Relaxed structures: PdNi7GeSi7

One point defect at a time was put into PdNi7GeSi7: Si vacancy (site 3 of 7); Si vacancy (site 4 of 7). The perfect cell has 32 atoms. Its lattice was held, and the atoms relaxed.

PdNi7GeSi7 (Pm), relaxed in r2SCAN:
{"group": "Pm", "cell": {"a": 5.687, "b": 3.347, "c": 10.469, "beta": 90.19}, "sites": [["Ge", "1b", 0.0828, 0.5, 0.3381], ["Ni", "1a", 0.188, 0, 0], ["Ni", "1a", 0.1956, 0, 0.496], ["Ni", "1a", 0.3041, 0, 0.7496], ["Ni", "1a", 0.3167, 0, 0.2422], ["Ni", "1b", 0.6865, 0.5, 0.2512], ["Ni", "1b", 0.8061, 0.5, 0.5016], ["Ni", "1b", 0.8109, 0.5, 0.006], ["Pd", "1b", 0.6869, 0.5, 0.7536], ["Si", "1a", 0.5708, 0, 0.9201], ["Si", "1a", 0.5804, 0, 0.407], ["Si", "1a", 0.914, 0, 0.1576], ["Si", "1a", 0.9347, 0, 0.6543], ["Si", "1b", 0.0919, 0.5, 0.8466], ["Si", "1b", 0.4124, 0.5, 0.5844], ["Si", "1b", 0.4181, 0.5, 0.0916]]}

PdNi7GeSi7 (Pm), relaxed in PBEsol:
{"group": "Pm", "cell": {"a": 5.642, "b": 3.345, "c": 10.455, "beta": 90.19}, "sites": [["Ge", "1b", 0.0849, 0.5, 0.338], ["Ni", "1a", 0.1862, 0, 0.9993], ["Ni", "1a", 0.1936, 0, 0.4951], ["Ni", "1a", 0.3062, 0, 0.7484], ["Ni", "1a", 0.3184, 0, 0.2415], ["Ni", "1b", 0.6848, 0.5, 0.2521], ["Ni", "1b", 0.8082, 0.5, 0.5026], ["Ni", "1b", 0.8126, 0.5, 0.0065], ["Pd", "1b", 0.6857, 0.5, 0.7544], ["Si", "1a", 0.5731, 0, 0.9198], ["Si", "1a", 0.5829, 0, 0.4072], ["Si", "1a", 0.9113, 0, 0.1576], ["Si", "1a", 0.9326, 0, 0.6543], ["Si", "1b", 0.0941, 0.5, 0.8464], ["Si", "1b", 0.41, 0.5, 0.585], ["Si", "1b", 0.4155, 0.5, 0.0917]]}

PdNi7GeSi7 (Pm), relaxed in r2SCAN+rVV10:
{"group": "Pm", "cell": {"a": 5.669, "b": 3.339, "c": 10.447, "beta": 90.19}, "sites": [["Ge", "1b", 0.083, 0.5, 0.3379], ["Ni", "1a", 0.1874, 0, 0.9999], ["Ni", "1a", 0.195, 0, 0.4956], ["Ni", "1a", 0.3047, 0, 0.7493], ["Ni", "1a", 0.317, 0, 0.2421], ["Ni", "1b", 0.686, 0.5, 0.2515], ["Ni", "1b", 0.8068, 0.5, 0.5018], ["Ni", "1b", 0.8115, 0.5, 0.0061], ["Pd", "1b", 0.6865, 0.5, 0.7538], ["Si", "1a", 0.5711, 0, 0.9203], ["Si", "1a", 0.5808, 0, 0.4072], ["Si", "1a", 0.9136, 0, 0.1578], ["Si", "1a", 0.9345, 0, 0.6544], ["Si", "1b", 0.0922, 0.5, 0.8464], ["Si", "1b", 0.4121, 0.5, 0.5843], ["Si", "1b", 0.4177, 0.5, 0.0915]]}

A neutral Si vacancy (site 3 of 7) in PdNi7GeSi7 (Pm), 32-atom cell, relaxed in r2SCAN:
31
Lattice="-5.6867 3.3467 0.0094 5.6867 3.3467 -0.0094 0.0174 3.3467 -10.4686" pbc="T T T"
Ni 1.109 6.693 -10.455
Ni -1.087 4.919 -10.415
Ni -4.573 6.693 -10.44
Ni -1.087 8.468 -10.415
Si -3.276 5 -9.47
Si 2.411 5.04 -9.48
Si -0.481 3.347 -8.795
Ni -3.862 6.693 -7.925
Ni 1.849 6.693 -7.904
Ni -1.796 4.965 -7.77
Ni 3.89 5.075 -7.78
Ge 0.434 5.088 -7.04
Ge 0.434 8.299 -7.04
Si -2.365 6.693 -6.245
Si 3.322 6.693 -6.2
Ni 1.116 3.347 -5.342
Ni 1.124 6.693 -5.29
Ni -1.08 5.04 -5.227
Ni 4.607 5 -5.236
Si -3.342 5.031 -4.359
Si 2.345 5.009 -4.369
Si -0.36 3.347 -3.662
Si -0.343 6.693 -3.593
Ni 1.728 3.347 -2.651
Ni -3.941 3.347 -2.564
Pd -1.776 5 -2.592
Pd 3.911 5.04 -2.602
Si 0.517 1.686 -1.576
Si 0.517 5.008 -1.576
Si 3.202 3.347 -0.864
Si -2.343 3.347 -0.743

A neutral Si vacancy (site 3 of 7) in PdNi7GeSi7 (Pm), 32-atom cell, relaxed in PBEsol:
31
Lattice="-5.6422 3.345 0.0095 5.6422 3.345 -0.0095 0.0176 3.345 -10.4548" pbc="T T T"
Ni -1.068 4.938 -10.386
Ni -4.554 6.69 -10.432
Ni 1.077 6.69 -10.433
Ni -1.068 8.442 -10.386
Si -3.267 5.002 -9.461
Si 2.375 5.033 -9.471
Si -0.505 3.345 -8.783
Ni -3.828 6.69 -7.918
Ni 1.854 6.69 -7.905
Ni -1.781 5 -7.765
Ni 3.861 5.035 -7.774
Ge 0.447 5.087 -7.031
Ge 0.447 8.293 -7.031
Si -2.342 6.69 -6.222
Si 3.321 6.69 -6.205
Ni 1.092 3.345 -5.346
Ni 1.107 6.69 -5.296
Ni -1.059 5.034 -5.212
Ni 4.583 5 -5.222
Si 2.312 5.008 -4.357
Si -3.33 5.027 -4.347
Si -0.367 3.345 -3.65
Si -0.352 6.69 -3.593
Ni 1.728 3.345 -2.652
Ni -3.901 3.345 -2.575
Pd -1.77 5.002 -2.578
Pd 3.872 5.033 -2.588
Si 0.524 1.687 -1.573
Si 0.524 5.003 -1.573
Si 3.194 3.345 -0.857
Si -2.324 3.345 -0.758

A neutral Si vacancy (site 4 of 7) in PdNi7GeSi7 (Pm), 32-atom cell, relaxed in r2SCAN:
31
Lattice="-5.6867 3.3467 0.0094 5.6867 3.3467 -0.0094 0.0174 3.3467 -10.4686" pbc="T T T"
Ni 1.113 6.693 -10.467
Ni -1.035 5.045 -10.357
Ni -1.035 8.342 -10.357
Si 2.447 5.07 -9.605
Si 2.447 8.317 -9.605
Si -0.454 6.693 -8.851
Si -0.479 3.347 -8.846
Ni -3.871 6.693 -7.979
Ni 1.828 6.693 -7.966
Ni -1.768 5.02 -7.851
Ni 3.919 5.02 -7.861
Ge 0.49 5.02 -6.935
Ge 0.49 8.367 -6.935
Si -2.393 6.693 -6.233
Si 3.291 6.693 -6.201
Ni 1.106 3.347 -5.275
Ni -1.105 5.034 -5.224
Ni 4.581 5.006 -5.233
Ni 1.094 6.693 -5.237
Si -3.332 5.027 -4.315
Si 2.354 5.013 -4.325
Si -0.404 3.347 -3.619
Si -0.412 6.693 -3.546
Ni 1.662 3.347 -2.667
Ni -3.965 3.347 -2.587
Pd -1.772 4.996 -2.539
Pd 3.915 5.044 -2.548
Si 0.524 1.696 -1.576
Si 0.524 4.998 -1.576
Si -2.413 3.347 -0.816
Ni -4.621 3.347 0

A neutral Si vacancy (site 4 of 7) in PdNi7GeSi7 (Pm), 32-atom cell, relaxed in PBEsol:
31
Lattice="-5.6422 3.345 0.0095 5.6422 3.345 -0.0095 0.0176 3.345 -10.4548" pbc="T T T"
Ni -1.028 5.013 -10.348
Ni -1.028 8.367 -10.348
Si 2.413 5.067 -9.593
Si 2.413 8.312 -9.593
Si -0.473 6.69 -8.853
Si -0.479 3.345 -8.822
Ni -3.828 6.69 -7.977
Ni 1.822 6.69 -7.966
Ni -1.763 5.022 -7.834
Ni 3.88 5.013 -7.844
Ge 0.501 5.017 -6.927
Ge 0.501 8.363 -6.927
Si -2.364 6.69 -6.217
Si 3.284 6.69 -6.198
Ni 1.082 3.345 -5.267
Ni -1.083 5.03 -5.205
Ni 4.559 5.005 -5.214
Ni 1.082 6.69 -5.245
Si -3.317 5.026 -4.302
Si 2.326 5.009 -4.311
Si -0.425 3.345 -3.599
Si -0.41 6.69 -3.554
Ni 1.662 3.345 -2.661
Ni -3.915 3.345 -2.596
Pd -1.77 5.021 -2.517
Pd 3.872 5.014 -2.527
Si 0.529 1.689 -1.579
Si 0.529 5.001 -1.579
Si -2.369 3.345 -0.823
Ni -4.59 3.345 -0.007
Ni 1.074 3.345 -0.012

A neutral Si vacancy (site 4 of 7) in PdNi7GeSi7 (Pm), 32-atom cell, relaxed in r2SCAN+rVV10:
31
Lattice="-5.6688 3.3393 0.0093 5.6688 3.3393 -0.0093 0.0172 3.3393 -10.4471" pbc="T T T"
Ni -1.032 5.024 -10.338
Ni -1.032 8.333 -10.338
Si 2.437 5.06 -9.588
Si 2.437 8.297 -9.588
Si -0.477 3.339 -8.823
Si -0.458 6.679 -8.835
Ni -3.857 6.679 -7.963
Ni 1.823 6.679 -7.951
Ni -1.766 5.011 -7.834
Ni 3.903 5.007 -7.843
Ge 0.49 5.009 -6.923
Ge 0.49 8.349 -6.923
Si -2.385 6.679 -6.216
Si 3.285 6.679 -6.188
Ni 1.097 3.339 -5.265
Ni -1.097 5.022 -5.21
Ni 4.571 4.996 -5.219
Ni 1.088 6.679 -5.232
Si -3.323 5.017 -4.307
Si 2.346 5.001 -4.316
Si -0.407 3.339 -3.604
Si -0.408 6.679 -3.541
Ni 1.663 3.339 -2.659
Ni -3.947 3.339 -2.586
Pd -1.771 4.995 -2.528
Pd 3.898 5.023 -2.537
Si 0.524 1.69 -1.575
Si 0.524 4.988 -1.575
Si -2.401 3.339 -0.814
Ni -4.608 3.339 -0.001
Ni 1.089 3.339 -0.002
